Relaxed structures: BeS

Biaxial strain was applied to BeS in the (111) plane. Positive strain is tensile. The atoms and the rest of the lattice relaxed, so that the only stress is the imposed one.

BeS (F-43m), relaxed in HSE06 (VASP):
{"group": "F-43m", "cell": {"a": 4.851}, "sites": [["Be", "4a", 0, 0, 0], ["S", "4c", 0.25, 0.25, 0.25]]}

BeS (F-43m), relaxed in optPBE-vdW (VASP):
{"group": "F-43m", "cell": {"a": 4.894}, "sites": [["Be", "4a", 0, 0, 0], ["S", "4c", 0.25, 0.25, 0.25]]}

BeS (F-43m), relaxed in WC (Quantum ESPRESSO):
{"group": "F-43m", "cell": {"a": 4.847}, "sites": [["Be", "4a", 0, 0, 0], ["S", "4d", 0.25, 0.25, 0.75]]}

BeS (F-43m), -1.5% biaxial strain in the (111) plane, relaxed in HSE06 (VASP):
{"group": "R3m", "cell": {"a": 3.379, "c": 8.45}, "sites": [["Be", "3a", 0, 0, 0.9992], ["S", "3a", 0, 0, 0.7508]]}

BeS (F-43m), -1.5% biaxial strain in the (111) plane, relaxed in PBEsol (VASP):
{"group": "R3m", "cell": {"a": 3.372, "c": 8.436}, "sites": [["Be", "3a", 0, 0, 0.0009], ["S", "3a", 0, 0, 0.2491]]}

BeS (F-43m), -1.5% biaxial strain in the (111) plane, relaxed in optPBE-vdW (VASP):
{"group": "R3m", "cell": {"a": 3.409, "c": 8.524}, "sites": [["Be", "3a", 0, 0, 0.0007], ["S", "3a", 0, 0, 0.2493]]}

BeS (F-43m), -1.5% biaxial strain in the (111) plane, relaxed in WC (Quantum ESPRESSO):
{"group": "R3m", "cell": {"a": 3.376, "c": 8.447}, "sites": [["Be", "3a", 0, 0, 0.0009], ["S", "3a", 0, 0, 0.2491]]}

BeS (F-43m), -0.75% biaxial strain in the (111) plane, relaxed in HSE06 (VASP):
{"group": "R3m", "cell": {"a": 3.404, "c": 8.426}, "sites": [["Be", "3a", 0, 0, 0.0004], ["S", "3a", 0, 0, 0.2496]]}

BeS (F-43m), -0.75% biaxial strain in the (111) plane, relaxed in PBEsol (VASP):
{"group": "R3m", "cell": {"a": 3.398, "c": 8.411}, "sites": [["Be", "3a", 0, 0, 0.0004], ["S", "3a", 0, 0, 0.2496]]}

BeS (F-43m), -0.75% biaxial strain in the (111) plane, relaxed in r2SCAN (VASP):
{"group": "R3m", "cell": {"a": 3.42, "c": 8.463}, "sites": [["Be", "3a", 0, 0, 0.0003], ["S", "3a", 0, 0, 0.2497]]}

BeS (F-43m), -0.75% biaxial strain in the (111) plane, relaxed in optPBE-vdW (VASP):
{"group": "R3m", "cell": {"a": 3.435, "c": 8.5}, "sites": [["Be", "3a", 0, 0, 0.9997], ["S", "3a", 0, 0, 0.7503]]}

BeS (F-43m), -0.75% biaxial strain in the (111) plane, relaxed in WC (Quantum ESPRESSO):
{"group": "R3m", "cell": {"a": 3.401, "c": 8.421}, "sites": [["Be", "3a", 0, 0, 0.9996], ["S", "3a", 0, 0, 0.7504]]}

BeS (F-43m), +0.75% biaxial strain in the (111) plane, relaxed in HSE06 (VASP):
{"group": "R3m", "cell": {"a": 3.456, "c": 8.379}, "sites": [["Be", "3a", 0, 0, 0.9997], ["S", "3a", 0, 0, 0.2503]]}

BeS (F-43m), +0.75% biaxial strain in the (111) plane, relaxed in PBEsol (VASP):
{"group": "R3m", "cell": {"a": 3.449, "c": 8.36}, "sites": [["Be", "3a", 0, 0, 0.9996], ["S", "3a", 0, 0, 0.2504]]}

BeS (F-43m), +0.75% biaxial strain in the (111) plane, relaxed in r2SCAN (VASP):
{"group": "R3m", "cell": {"a": 3.471, "c": 8.416}, "sites": [["Be", "3a", 0, 0, 0.9997], ["S", "3a", 0, 0, 0.2503]]}

BeS (F-43m), +0.75% biaxial strain in the (111) plane, relaxed in optPBE-vdW (VASP):
{"group": "R3m", "cell": {"a": 3.487, "c": 8.454}, "sites": [["Be", "3a", 0, 0, 0.9997], ["S", "3a", 0, 0, 0.2503]]}

BeS (F-43m), +0.75% biaxial strain in the (111) plane, relaxed in WC (Quantum ESPRESSO):
{"group": "R3m", "cell": {"a": 3.453, "c": 8.369}, "sites": [["Be", "3a", 0, 0, 0.9996], ["S", "3a", 0, 0, 0.2504]]}

BeS (F-43m), +1.5% biaxial strain in the (111) plane, relaxed in HSE06 (VASP):
{"group": "R3m", "cell": {"a": 3.482, "c": 8.356}, "sites": [["Be", "3a", 0, 0, 0.9993], ["S", "3a", 0, 0, 0.2507]]}

BeS (F-43m), +1.5% biaxial strain in the (111) plane, relaxed in PBEsol (VASP):
{"group": "R3m", "cell": {"a": 3.475, "c": 8.336}, "sites": [["Be", "3a", 0, 0, 0.9992], ["S", "3a", 0, 0, 0.2508]]}

BeS (F-43m), +1.5% biaxial strain in the (111) plane, relaxed in r2SCAN (VASP):
{"group": "R3m", "cell": {"a": 3.497, "c": 8.393}, "sites": [["Be", "3a", 0, 0, 0.9994], ["S", "3a", 0, 0, 0.2506]]}

BeS (F-43m), +1.5% biaxial strain in the (111) plane, relaxed in optPBE-vdW (VASP):
{"group": "R3m", "cell": {"a": 3.513, "c": 8.431}, "sites": [["Be", "3a", 0, 0, 0.0006], ["S", "3a", 0, 0, 0.7494]]}

BeS (F-43m), +1.5% biaxial strain in the (111) plane, relaxed in WC (Quantum ESPRESSO):
{"group": "R3m", "cell": {"a": 3.479, "c": 8.344}, "sites": [["Be", "3a", 0, 0, 0.9992], ["S", "3a", 0, 0, 0.2508]]}

BeS (F-43m), +1.5% biaxial strain in the (111) plane, other dimensions held, relaxed in HSE06 (VASP):
{"group": "R3m", "cell": {"a": 3.482, "c": 8.402}, "sites": [["Be", "3a", 0, 0, 0.9995], ["S", "3a", 0, 0, 0.2505]]}

BeS (F-43m), +1.5% biaxial strain in the (111) plane, other dimensions held, relaxed in PBEsol (VASP):
{"group": "R3m", "cell": {"a": 3.475, "c": 8.385}, "sites": [["Be", "3a", 0, 0, 0.9995], ["S", "3a", 0, 0, 0.2505]]}

BeS (F-43m), +1.5% biaxial strain in the (111) plane, other dimensions held, relaxed in r2SCAN (VASP):
{"group": "R3m", "cell": {"a": 3.497, "c": 8.44}, "sites": [["Be", "3a", 0, 0, 0.9996], ["S", "3a", 0, 0, 0.2504]]}

BeS (F-43m), +1.5% biaxial strain in the (111) plane, other dimensions held, relaxed in optPBE-vdW (VASP):
{"group": "R3m", "cell": {"a": 3.513, "c": 8.477}, "sites": [["Be", "3a", 0, 0, 0.0004], ["S", "3a", 0, 0, 0.7496]]}

BeS (F-43m), +1.5% biaxial strain in the (111) plane, other dimensions held, relaxed in WC (Quantum ESPRESSO):
{"group": "R3m", "cell": {"a": 3.479, "c": 8.395}, "sites": [["Be", "3a", 0, 0, 0.9995], ["S", "3a", 0, 0, 0.2505]]}
